Relaxed structures: Cs2MnF4

In Cs2MnF4, every Mn atom was replaced by Cr, Ni or Cd. Each began in the structure of Cs2MnF4, and the atoms and the lattice relaxed within its symmetry.

Cs2MnF4 (I4/mmm), spin-polarized, relaxed in HSEsol:
{"group": "I4/mmm", "cell": {"a": 4.294, "c": 14.518}, "sites": [["Cs", "4e", 0, 0, 0.3523], ["F", "4c", 0, 0.5, 0], ["F", "4e", 0, 0, 0.1428], ["Mn", "2a", 0, 0, 0]]}

Cs2CrF4 (I4/mmm), spin-polarized, not the ground state, unstable to distortion according to a learned potential, relaxed in PBEsol:
{"group": "I4/mmm", "cell": {"a": 4.376, "c": 14.075}, "sites": [["Cr", "2a", 0, 0, 0], ["Cs", "4e", 0, 0, 0.3559], ["F", "4c", 0, 0.5, 0], ["F", "4e", 0, 0, 0.1393]]}

Cs2CrF4 (I4/mmm), spin-polarized, not the ground state, unstable to distortion according to a learned potential, relaxed in r2SCAN:
{"group": "I4/mmm", "cell": {"a": 4.401, "c": 14.236}, "sites": [["Cr", "2a", 0, 0, 0], ["Cs", "4e", 0, 0, 0.3547], ["F", "4c", 0, 0.5, 0], ["F", "4e", 0, 0, 0.1387]]}

Cs2CrF4 (I4/mmm), spin-polarized, not the ground state, unstable to distortion according to a learned potential, relaxed in r2SCAN+rVV10:
{"group": "I4/mmm", "cell": {"a": 4.364, "c": 14.094}, "sites": [["Cr", "2a", 0, 0, 0], ["Cs", "4e", 0, 0, 0.3536], ["F", "4c", 0, 0.5, 0], ["F", "4e", 0, 0, 0.1399]]}

Cs2CrF4 (I4/mmm), spin-polarized, not the ground state, unstable to distortion according to a learned potential, relaxed in HSEsol:
{"group": "I4/mmm", "cell": {"a": 4.366, "c": 14.077}, "sites": [["Cr", "2a", 0, 0, 0], ["Cs", "4e", 0, 0, 0.3553], ["F", "4c", 0, 0.5, 0], ["F", "4e", 0, 0, 0.1392]]}

Cs2NiF4 (I4/mmm), spin-polarized, relaxed in PBEsol (doubtful: two programs disagree under PBEsol):
{"group": "I4/mmm", "cell": {"a": 4.17, "c": 14.483}, "sites": [["Cs", "4e", 0, 0, 0.3534], ["F", "4c", 0, 0.5, 0], ["F", "4e", 0, 0, 0.1352], ["Ni", "2a", 0, 0, 0]]}

Cs2NiF4 (I4/mmm), spin-polarized, relaxed in r2SCAN (doubtful: two programs disagree under PBEsol):
{"group": "I4/mmm", "cell": {"a": 4.196, "c": 14.624}, "sites": [["Cs", "4e", 0, 0, 0.352], ["F", "4c", 0, 0.5, 0], ["F", "4e", 0, 0, 0.1347], ["Ni", "2a", 0, 0, 0]]}

Cs2NiF4 (I4/mmm), spin-polarized, relaxed in r2SCAN+rVV10:
{"group": "I4/mmm", "cell": {"a": 4.165, "c": 14.433}, "sites": [["Cs", "4e", 0, 0, 0.3505], ["F", "4c", 0, 0.5, 0], ["F", "4e", 0, 0, 0.1364], ["Ni", "2a", 0, 0, 0]]}

Cs2NiF4 (I4/mmm), spin-polarized, relaxed in HSEsol:
{"group": "I4/mmm", "cell": {"a": 4.152, "c": 14.515}, "sites": [["Cs", "4e", 0, 0, 0.3526], ["F", "4c", 0, 0.5, 0], ["F", "4e", 0, 0, 0.1349], ["Ni", "2a", 0, 0, 0]]}

Cs2CdF4 (I4/mmm), relaxed in HSE06:
{"group": "I4/mmm", "cell": {"a": 4.522, "c": 14.805}, "sites": [["Cd", "2a", 0, 0, 0], ["Cs", "4e", 0, 0, 0.3531], ["F", "4c", 0, 0.5, 0], ["F", "4e", 0, 0, 0.1496]]}

Cs2CdF4 (I4/mmm), relaxed in PBEsol:
{"group": "I4/mmm", "cell": {"a": 4.479, "c": 14.516}, "sites": [["Cd", "2a", 0, 0, 0], ["Cs", "4e", 0, 0, 0.354], ["F", "4c", 0, 0.5, 0], ["F", "4e", 0, 0, 0.1518]]}

Cs2CdF4 (I4/mmm), relaxed in r2SCAN:
{"group": "I4/mmm", "cell": {"a": 4.484, "c": 14.706}, "sites": [["Cd", "2a", 0, 0, 0], ["Cs", "4e", 0, 0, 0.3531], ["F", "4c", 0, 0.5, 0], ["F", "4e", 0, 0, 0.1504]]}

Cs2CdF4 (I4/mmm), relaxed in r2SCAN+rVV10:
{"group": "I4/mmm", "cell": {"a": 4.449, "c": 14.578}, "sites": [["Cd", "2a", 0, 0, 0], ["Cs", "4e", 0, 0, 0.3526], ["F", "4c", 0, 0.5, 0], ["F", "4e", 0, 0, 0.1515]]}

Cs2CdF4 (I4/mmm), relaxed in HSEsol:
{"group": "I4/mmm", "cell": {"a": 4.448, "c": 14.527}, "sites": [["Cd", "2a", 0, 0, 0], ["Cs", "4e", 0, 0, 0.3533], ["F", "4c", 0, 0.5, 0], ["F", "4e", 0, 0, 0.1509]]}

Cs2CdF4 (I4/mmm), held on the lattice of Cs2MnF4, relaxed in HSE06:
{"group": "I4/mmm", "cell": {"a": 4.367, "c": 14.798}, "sites": [["Cd", "2a", 0, 0, 0], ["Cs", "4e", 0, 0, 0.3503], ["F", "4c", 0, 0.5, 0], ["F", "4e", 0, 0, 0.1517]]}

Cs2CdF4 (I4/mmm), held on the lattice of Cs2MnF4, relaxed in PBEsol:
{"group": "I4/mmm", "cell": {"a": 4.316, "c": 14.481}, "sites": [["Cd", "2a", 0, 0, 0], ["Cs", "4e", 0, 0, 0.351], ["F", "4c", 0, 0.5, 0], ["F", "4e", 0, 0, 0.154]]}

Cs2CdF4 (I4/mmm), held on the lattice of Cs2MnF4, relaxed in r2SCAN:
{"group": "I4/mmm", "cell": {"a": 4.332, "c": 14.661}, "sites": [["Cd", "2a", 0, 0, 0], ["Cs", "4e", 0, 0, 0.3503], ["F", "4c", 0, 0.5, 0], ["F", "4e", 0, 0, 0.1524]]}

Cs2CdF4 (I4/mmm), held on the lattice of Cs2MnF4, relaxed in r2SCAN+rVV10:
{"group": "I4/mmm", "cell": {"a": 4.297, "c": 14.52}, "sites": [["Cd", "2a", 0, 0, 0], ["Cs", "4e", 0, 0, 0.3501], ["F", "4c", 0, 0.5, 0], ["F", "4e", 0, 0, 0.1534]]}

Cs2CdF4 (I4/mmm), held on the lattice of Cs2MnF4, relaxed in HSEsol:
{"group": "I4/mmm", "cell": {"a": 4.294, "c": 14.526}, "sites": [["Cd", "2a", 0, 0, 0], ["Cs", "4e", 0, 0, 0.3505], ["F", "4c", 0, 0.5, 0], ["F", "4e", 0, 0, 0.1528]]}
